Crystal record: Ge7S2Se2Te3 (C2/m)

Ge7S2Se2Te3 was derived from Pb7S2Se2Te3 (C2/m; itself made from PbS by substitution) by replacing Pb by Ge.

The DFT code relaxed the cell in r2SCAN, with the DFT code's soft PAW datasets, plane waves to 500 eV, Gaussian smearing of 0.1 eV. A copy was also relaxed with the hybrid HSE06 and PBEsol.

Computing times, on virtual CPUs of a shared AMD EPYC server
Method | k-points | One run
r2SCAN | 9×9×4 | 2.5 min on 2 CPUs
PBEsol | 9×9×4 | 1.7 min on 2 CPUs
HSE06 | 9×9×4 | 76 s on 16 CPUs
One run is the wall time to compute the 14-atom cell from scratch, at fixed geometry with those k-points, plus any analysis of its bands, orbitals and charges, which differs between methods.

A machine-learned potential finds that this structure, once disturbed, distorts and gains at least 28 meV per atom. Spin-orbit coupling is left out of the properties listed below, though the crystal holds Te. The formation energy's elemental references include the S8 molecule.

The crystal is monoclinic (C2/m). Its primitive cell in POSCAR format:
Ge7S2Se2Te3
1.0
0 -4.029 0
-9.0291 2.0145 -0.0879
3.7102 0 -9.1113
S Se Te Ge
2 2 3 7
Direct
0.8697 0.7393 0.0714
0.1303 0.2607 0.9286
0.4258 0.8517 0.7941
0.5742 0.1483 0.2059
0.7135 0.4271 0.6532
0 0 0.5
0.2865 0.5729 0.3468
0 0 0
0.3112 0.6223 0.8907
0.574 0.148 0.7312
0.8548 0.7097 0.5674
0.1452 0.2903 0.4326
0.426 0.852 0.2688
0.6888 0.3777 0.1093

Band gap (eV): r2SCAN gives 0.20, HSE06 gives 0.40, PBEsol gives 0.00
Formation energy (eV/atom): r2SCAN gives −0.062, HSE06 gives −0.070, PBEsol gives −0.164
Volume per atom (Å³): r2SCAN gives 23.77, HSE06 gives 23.66, PBEsol gives 22.64
Harmonic-mean hole mass (m_e): HSE06 gives 0.05

The r2SCAN gap is so narrow that the bands may be crossed or inverted.

The polar vibrations of monochalcogenides of Ge, Sn or Pb are sensitive to the pseudopotential, the basis and, with a narrow gap or none, the k-mesh. Under one functional, two programs can differ on them by tens of cm⁻¹, and even on whether the cell is stable, so a difference between methods needn't come from the functional. At 0 K, r2SCAN finds it unstable, with imaginary vibration at the zone centre (down to 142i cm⁻¹).